Computed properties of Al4CO4 (I-4)

Al4CO4 was modelled from B4CO4 (I-4) by replacing B by Al.

HSE06: hybrid DFT (our DFT code), gave the structure
G0W0@HSE06: many-body GW (VASP), at the HSE06 geometry
r2SCAN: meta-GGA DFT (our DFT code), relaxed for itself

Computing times, on virtual CPUs of a shared AMD EPYC server
Method | k-points | One run
HSE06 (our DFT code) | 7×7×7 | 97 s on 2 CPUs
r2SCAN (our DFT code) | 7×7×7 | 40 s on 1 CPU
TASK (VASP) | 7×7×7 | not given
HISS (our DFT code) | 4×4×4 | 53 s on 1 CPU
G0W0@HSE06 (VASP) | 4×4×4 | not given
evGW0@r2SCAN (VASP) | 4×4×4 | not given
RPA@r2SCAN (VASP) | n/a | not given
G0W0+BSE (VASP) | 8×8×8 | not given
One run is the wall time to compute the 9-atom cell from scratch, at fixed geometry with those k-points, plus any analysis of its bands, orbitals and charges, which differs between methods. Semilocal runs correct the energies, forces and stresses of HISS (our DFT code) for a coarse k-mesh, and a single run's time leaves them out. The time of a method with +BSE in its name includes its semilocal bands and screening, but not the run whose gap it borrows. The RPA's time for a cell covers about twenty starts of its program, on the primitive cell and several k-meshes, which count as one run.

The G0W0@HSE06 gap is rough, as its basis and k-mesh aren't fully converged. The formation energy's elemental references include diamond-cubic C.

The crystal is tetragonal (I-4). Its primitive cell in POSCAR format:
Al4CO4
1.0
-3.4268 3.4268 2.2391
3.4268 -3.4268 2.2391
3.4268 3.4268 -2.2391
Al C O
4 1 4
Direct
0.8503 0.9392 0.2997
0.4494 0.1497 0.0889
0.6395 0.5506 0.7003
0.0608 0.3605 0.9111
0 0 0
0.6617 0.2724 0.8384
0.1766 0.3383 0.6106
0.434 0.8234 0.1616
0.7276 0.566 0.3894

Al has 1 C at 1.90 and 3 O at 1.80 to 1.84 Å.

At 0 K, HSE06 finds no imaginary vibration at the zone centre. The RPA's numerical error is about 5 meV per atom in a crystal with a clear gap and 15 in one without, or at times three times that, so it doesn't resolve smaller differences. In RPA@r2SCAN (VASP), at the HSE06 geometry, this crystal's formation energy from the elements is −2.519 eV/atom.

Property | HSE06 | G0W0@HSE06 | r2SCAN
Band gap (eV) | 4.51 | 5.84 | 3.75
Formation energy (eV/atom) | −2.324 | n/a | −2.452
Volume per atom (Å³) | 11.69 | n/a | 11.67
Harmonic-mean electron mass (m_e) | n/a | n/a | 0.363
Harmonic-mean hole mass (m_e) | n/a | n/a | 5.23
Highest TO phonon at Γ (cm⁻¹) | 845 | n/a | 845

In HSE06 the gap is indirect. The self-consistent evGW0@r2SCAN in the program VASP gives a band gap of 5.66 eV. Excitons were added by the Bethe-Salpeter equation (G0W0+BSE, in VASP), on r2SCAN bands moved rigidly to the gap of G0W0@HSE06. In tests, such excitons' binding energies lay 10 to 90% above those of published calculations. The ions are held still. In a polar crystal their screening weakens the real binding, at times severalfold if it is well under 1 eV. The equation's k-mesh and limited bands can put its refractive index 5% off, or 10% near the absorption edge. Too narrow a borrowed gap puts the excitons too low by as much, and an index too high. In G0W0+BSE, the lowest direct exciton's binding energy is 0.53 eV, the lowest bright exciton's energy is 5.72 eV and the mean refractive index at 589 nm is 1.81. The binding energy counts from the smallest direct gap, and that exciton is bright. The cohesive energies that follow leave out zero-point motion and spin-orbit coupling. Auxiliary-field quantum Monte Carlo (AFQMC, in our DFT code with VASP) gives a cohesive energy of 6.13 ± 0.07 eV/atom at the HSE06 geometry, while PBEsol gives 6.35, r2SCAN gives 6.14, Hartree-Fock gives 4.36 and the RPA on Hartree-Fock's orbitals gives 5.80.